Relaxed structures: Cu2CdSnSe4

Hydrostatic pressure was applied to Cu2CdSnSe4. The atoms and the lattice relaxed at each pressure.

Cu2CdSnSe4 (I-42m), relaxed in LDA (CP2K):
{"group": "I-42m", "cell": {"a": 5.758, "c": 11.333}, "sites": [["Cd", "2a", 0, 0, 0], ["Cu", "4d", 0, 0.5, 0.25], ["Se", "8i", 0.2451, 0.2451, 0.3584], ["Sn", "2b", 0, 0, 0.5]]}

Cu2CdSnSe4 (I-42m), at 1 GPa, relaxed in r2SCAN (VASP):
{"group": "I-42m", "cell": {"a": 5.826, "c": 11.409}, "sites": [["Cd", "2a", 0, 0, 0], ["Cu", "4d", 0, 0.5, 0.25], ["Se", "8i", 0.2441, 0.2441, 0.3593], ["Sn", "2b", 0, 0, 0.5]]}

Cu2CdSnSe4 (I-42m), at 1 GPa, relaxed in PBEsol (GPAW):
{"group": "I-42m", "cell": {"a": 5.78, "c": 11.343}, "sites": [["Cd", "2a", 0, 0, 0], ["Cu", "4d", 0, 0.5, 0.25], ["Se", "8i", 0.2463, 0.2463, 0.3583], ["Sn", "2b", 0, 0, 0.5]]}

Cu2CdSnSe4 (I-42m), at 1 GPa, relaxed in LDA (CP2K):
{"group": "I-42m", "cell": {"a": 5.731, "c": 11.275}, "sites": [["Cd", "2a", 0, 0, 0], ["Cu", "4d", 0, 0.5, 0.25], ["Se", "8i", 0.2453, 0.2453, 0.3583], ["Sn", "2b", 0, 0, 0.5]]}

Cu2CdSnSe4 (I-42m), at 2 GPa, relaxed in r2SCAN (VASP):
{"group": "I-42m", "cell": {"a": 5.799, "c": 11.344}, "sites": [["Cd", "2a", 0, 0, 0], ["Cu", "4d", 0, 0.5, 0.25], ["Se", "8i", 0.2443, 0.2443, 0.3591], ["Sn", "2b", 0, 0, 0.5]]}

Cu2CdSnSe4 (I-42m), at 2 GPa, relaxed in PBEsol (GPAW):
{"group": "I-42m", "cell": {"a": 5.754, "c": 11.284}, "sites": [["Cd", "2a", 0, 0, 0], ["Cu", "4d", 0, 0.5, 0.25], ["Se", "8i", 0.2465, 0.2465, 0.3582], ["Sn", "2b", 0, 0, 0.5]]}

Cu2CdSnSe4 (I-42m), at 2 GPa, relaxed in LDA (CP2K):
{"group": "I-42m", "cell": {"a": 5.707, "c": 11.221}, "sites": [["Cd", "2a", 0, 0, 0], ["Cu", "4d", 0, 0.5, 0.25], ["Se", "8i", 0.2454, 0.2454, 0.3582], ["Sn", "2b", 0, 0, 0.5]]}

Cu2CdSnSe4 (I-42m), at 4 GPa, relaxed in r2SCAN (VASP):
{"group": "I-42m", "cell": {"a": 5.749, "c": 11.234}, "sites": [["Cd", "2a", 0, 0, 0], ["Cu", "4d", 0, 0.5, 0.25], ["Se", "8i", 0.2446, 0.2446, 0.3587], ["Sn", "2b", 0, 0, 0.5]]}

Cu2CdSnSe4 (I-42m), at 4 GPa, relaxed in PBEsol (GPAW):
{"group": "I-42m", "cell": {"a": 5.708, "c": 11.175}, "sites": [["Cd", "2a", 0, 0, 0], ["Cu", "4d", 0, 0.5, 0.25], ["Se", "8i", 0.2468, 0.2468, 0.3579], ["Sn", "2b", 0, 0, 0.5]]}

Cu2CdSnSe4 (I-42m), at 4 GPa, relaxed in LDA (CP2K):
{"group": "I-42m", "cell": {"a": 5.662, "c": 11.121}, "sites": [["Cd", "2a", 0, 0, 0], ["Cu", "4d", 0, 0.5, 0.25], ["Se", "8i", 0.2456, 0.2456, 0.358], ["Sn", "2b", 0, 0, 0.5]]}
